Relaxed structures: CaZrC4

The Ca and Zr atoms of CaZrC4 were arranged in different patterns on the sites that they share. All patterns used one cell of 12 atoms with 4 of these sites, and the atoms and the lattice relaxed.

CaZrC4 (P-1), relaxed in PBEsol:
{"group": "P-1", "cell": {"a": 3.514, "b": 3.908, "c": 6.429, "alpha": 83.84, "beta": 74.19, "gamma": 63.41}, "sites": [["C", "2i", 0.3748, 0.9197, 0.3306], ["C", "2i", 0.4096, 0.4079, 0.7727], ["Ca", "1a", 0, 0, 0], ["Zr", "1g", 0, 0.5, 0.5]]}
